Relaxed structures: LiIrGa2

Biaxial strain was applied to LiIrGa2 in the (001) plane. Positive strain is tensile. The atoms and the rest of the lattice relaxed, so that the only stress is the imposed one.

LiIrGa2 (Fm-3m), relaxed in BLYP (VASP):
{"group": "Fm-3m", "cell": {"a": 6.225}, "sites": [["Ga", "8c", 0.25, 0.25, 0.25], ["Ir", "4a", 0, 0, 0], ["Li", "4b", 0, 0, 0.5]]}

LiIrGa2 (Fm-3m), -3% biaxial strain in the (001) plane, relaxed in r2SCAN (VASP):
{"group": "I4/mmm", "cell": {"a": 4.136, "c": 6.377}, "sites": [["Ga", "4d", 0, 0.5, 0.25], ["Ir", "2a", 0, 0, 0], ["Li", "2b", 0, 0, 0.5]]}

LiIrGa2 (Fm-3m), -3% biaxial strain in the (001) plane, relaxed in PBEsol (GPAW):
{"group": "I4/mmm", "cell": {"a": 4.138, "c": 6.37}, "sites": [["Ga", "4d", 0, 0.5, 0.25], ["Ir", "2a", 0, 0, 0], ["Li", "2b", 0, 0, 0.5]]}

LiIrGa2 (Fm-3m), -3% biaxial strain in the (001) plane, relaxed in BLYP (VASP):
{"group": "I4/mmm", "cell": {"a": 4.27, "c": 6.563}, "sites": [["Ga", "4d", 0, 0.5, 0.25], ["Ir", "2a", 0, 0, 0], ["Li", "2b", 0, 0, 0.5]]}

LiIrGa2 (Fm-3m), -1.5% biaxial strain in the (001) plane, relaxed in r2SCAN (VASP):
{"group": "I4/mmm", "cell": {"a": 4.2, "c": 6.192}, "sites": [["Ga", "4d", 0, 0.5, 0.25], ["Ir", "2a", 0, 0, 0], ["Li", "2b", 0, 0, 0.5]]}

LiIrGa2 (Fm-3m), -1.5% biaxial strain in the (001) plane, relaxed in PBEsol (GPAW):
{"group": "I4/mmm", "cell": {"a": 4.202, "c": 6.193}, "sites": [["Ga", "4d", 0, 0.5, 0.25], ["Ir", "2a", 0, 0, 0], ["Li", "2b", 0, 0, 0.5]]}

LiIrGa2 (Fm-3m), -1.5% biaxial strain in the (001) plane, relaxed in BLYP (VASP):
{"group": "I4/mmm", "cell": {"a": 4.336, "c": 6.383}, "sites": [["Ga", "4d", 0, 0.5, 0.25], ["Ir", "2a", 0, 0, 0], ["Li", "2b", 0, 0, 0.5]]}

LiIrGa2 (Fm-3m), +1.5% biaxial strain in the (001) plane, relaxed in r2SCAN (VASP):
{"group": "I4/mmm", "cell": {"a": 4.328, "c": 5.877}, "sites": [["Ga", "4d", 0, 0.5, 0.25], ["Ir", "2a", 0, 0, 0], ["Li", "2b", 0, 0, 0.5]]}

LiIrGa2 (Fm-3m), +1.5% biaxial strain in the (001) plane, relaxed in PBEsol (GPAW):
{"group": "I4/mmm", "cell": {"a": 4.33, "c": 5.888}, "sites": [["Ga", "4d", 0, 0.5, 0.25], ["Ir", "2a", 0, 0, 0], ["Li", "2b", 0, 0, 0.5]]}

LiIrGa2 (Fm-3m), +1.5% biaxial strain in the (001) plane, relaxed in BLYP (VASP):
{"group": "I4/mmm", "cell": {"a": 4.468, "c": 6.077}, "sites": [["Ga", "4d", 0, 0.5, 0.25], ["Ir", "2a", 0, 0, 0], ["Li", "2b", 0, 0, 0.5]]}

LiIrGa2 (Fm-3m), +3% biaxial strain in the (001) plane, relaxed in r2SCAN (VASP):
{"group": "I4/mmm", "cell": {"a": 4.392, "c": 5.759}, "sites": [["Ga", "4d", 0, 0.5, 0.25], ["Ir", "2a", 0, 0, 0], ["Li", "2b", 0, 0, 0.5]]}

LiIrGa2 (Fm-3m), +3% biaxial strain in the (001) plane, relaxed in PBEsol (GPAW):
{"group": "I4/mmm", "cell": {"a": 4.394, "c": 5.769}, "sites": [["Ga", "4d", 0, 0.5, 0.25], ["Ir", "2a", 0, 0, 0], ["Li", "2b", 0, 0, 0.5]]}

LiIrGa2 (Fm-3m), +3% biaxial strain in the (001) plane, relaxed in BLYP (VASP):
{"group": "I4/mmm", "cell": {"a": 4.534, "c": 5.944}, "sites": [["Ga", "4d", 0, 0.5, 0.25], ["Ir", "2a", 0, 0, 0], ["Li", "2b", 0, 0, 0.5]]}

LiIrGa2 (Fm-3m), +3% biaxial strain in the (001) plane, other dimensions held, relaxed in r2SCAN (VASP):
{"group": "I4/mmm", "cell": {"a": 4.392, "c": 6.03}, "sites": [["Ga", "4d", 0, 0.5, 0.25], ["Ir", "2a", 0, 0, 0], ["Li", "2b", 0, 0, 0.5]]}

LiIrGa2 (Fm-3m), +3% biaxial strain in the (001) plane, other dimensions held, relaxed in PBEsol (GPAW):
{"group": "I4/mmm", "cell": {"a": 4.394, "c": 6.033}, "sites": [["Ga", "4d", 0, 0.5, 0.25], ["Ir", "2a", 0, 0, 0], ["Li", "2b", 0, 0, 0.5]]}

LiIrGa2 (Fm-3m), +3% biaxial strain in the (001) plane, other dimensions held, relaxed in BLYP (VASP):
{"group": "I4/mmm", "cell": {"a": 4.534, "c": 6.225}, "sites": [["Ga", "4d", 0, 0.5, 0.25], ["Ir", "2a", 0, 0, 0], ["Li", "2b", 0, 0, 0.5]]}
